Relaxed structures: MnCo2Si

Biaxial strain was applied to MnCo2Si in the (110) plane. Positive strain is tensile. The atoms and the rest of the lattice relaxed, so that the only stress is the imposed one.

MnCo2Si (Fm-3m), spin-polarized, relaxed in BLYP (VASP):
{"group": "Fm-3m", "cell": {"a": 5.71}, "sites": [["Co", "8c", 0.25, 0.25, 0.25], ["Mn", "4a", 0, 0, 0], ["Si", "4b", 0, 0, 0.5]]}

MnCo2Si (Fm-3m), +1.5% biaxial strain in the (110) plane, spin-polarized, relaxed in r2SCAN (our DFT code):
{"group": "Immm", "cell": {"a": 3.91, "b": 4.008, "c": 5.668}, "sites": [["Co", "4j", 0, 0.5, 0.2487], ["Mn", "2a", 0, 0, 0], ["Si", "2c", 0, 0, 0.5]]}

MnCo2Si (Fm-3m), +1.5% biaxial strain in the (110) plane, spin-polarized, relaxed in PBEsol (our DFT code):
{"group": "Immm", "cell": {"a": 3.89, "b": 3.991, "c": 5.644}, "sites": [["Co", "4j", 0, 0.5, 0.2486], ["Mn", "2a", 0, 0, 0], ["Si", "2c", 0, 0, 0.5]]}

MnCo2Si (Fm-3m), +1.5% biaxial strain in the (110) plane, spin-polarized, relaxed in HSE06 (our DFT code):
{"group": "Immm", "cell": {"a": 3.921, "b": 4.018, "c": 5.682}, "sites": [["Co", "4j", 0, 0.5, 0.2482], ["Mn", "2a", 0, 0, 0], ["Si", "2c", 0, 0, 0.5]]}

MnCo2Si (Fm-3m), +3% biaxial strain in the (110) plane, spin-polarized, relaxed in r2SCAN (our DFT code):
{"group": "Immm", "cell": {"a": 3.872, "b": 4.067, "c": 5.752}, "sites": [["Co", "4j", 0, 0.5, 0.2471], ["Mn", "2a", 0, 0, 0], ["Si", "2c", 0, 0, 0.5]]}

MnCo2Si (Fm-3m), +3% biaxial strain in the (110) plane, spin-polarized, relaxed in PBEsol (our DFT code):
{"group": "Immm", "cell": {"a": 3.848, "b": 4.05, "c": 5.727}, "sites": [["Co", "4j", 0, 0.5, 0.247], ["Mn", "2a", 0, 0, 0], ["Si", "2c", 0, 0, 0.5]]}

MnCo2Si (Fm-3m), +3% biaxial strain in the (110) plane, spin-polarized, relaxed in HSE06 (our DFT code):
{"group": "Immm", "cell": {"a": 3.883, "b": 4.077, "c": 5.766}, "sites": [["Co", "4j", 0, 0.5, 0.2459], ["Mn", "2a", 0, 0, 0], ["Si", "2c", 0, 0, 0.5]]}

MnCo2Si (Fm-3m), +4.5% biaxial strain in the (110) plane, spin-polarized, relaxed in r2SCAN (our DFT code):
{"group": "Immm", "cell": {"a": 3.833, "b": 4.126, "c": 5.835}, "sites": [["Co", "4j", 0, 0.5, 0.2451], ["Mn", "2a", 0, 0, 0], ["Si", "2c", 0, 0, 0.5]]}

MnCo2Si (Fm-3m), +4.5% biaxial strain in the (110) plane, spin-polarized, relaxed in PBEsol (our DFT code):
{"group": "Immm", "cell": {"a": 3.806, "b": 4.109, "c": 5.81}, "sites": [["Co", "4j", 0, 0.5, 0.2451], ["Mn", "2a", 0, 0, 0], ["Si", "2c", 0, 0, 0.5]]}

MnCo2Si (Fm-3m), +4.5% biaxial strain in the (110) plane, spin-polarized, relaxed in BLYP (VASP):
{"group": "Immm", "cell": {"a": 3.895, "b": 4.219, "c": 5.967}, "sites": [["Co", "4j", 0, 0.5, 0.2434], ["Mn", "2a", 0, 0, 0], ["Si", "2c", 0, 0, 0.5]]}

MnCo2Si (Fm-3m), +4.5% biaxial strain in the (110) plane, spin-polarized, relaxed in HSE06 (our DFT code):
{"group": "Immm", "cell": {"a": 3.853, "b": 4.137, "c": 5.85}, "sites": [["Co", "4j", 0, 0.5, 0.2433], ["Mn", "2a", 0, 0, 0], ["Si", "2c", 0, 0, 0.5]]}

MnCo2Si (Fm-3m), +4.5% biaxial strain in the (110) plane, other dimensions held, spin-polarized, relaxed in r2SCAN (our DFT code):
{"group": "Immm", "cell": {"a": 3.949, "b": 4.126, "c": 5.835}, "sites": [["Co", "4j", 0, 0.5, 0.2469], ["Mn", "2a", 0, 0, 0], ["Si", "2c", 0, 0, 0.5]]}

MnCo2Si (Fm-3m), +4.5% biaxial strain in the (110) plane, other dimensions held, spin-polarized, relaxed in PBEsol (our DFT code):
{"group": "Immm", "cell": {"a": 3.932, "b": 4.109, "c": 5.81}, "sites": [["Co", "4j", 0, 0.5, 0.247], ["Mn", "2a", 0, 0, 0], ["Si", "2c", 0, 0, 0.5]]}

MnCo2Si (Fm-3m), +4.5% biaxial strain in the (110) plane, other dimensions held, spin-polarized, relaxed in HSE06 (our DFT code):
{"group": "Immm", "cell": {"a": 3.959, "b": 4.137, "c": 5.85}, "sites": [["Co", "4j", 0, 0.5, 0.2448], ["Mn", "2a", 0, 0, 0], ["Si", "2c", 0, 0, 0.5]]}
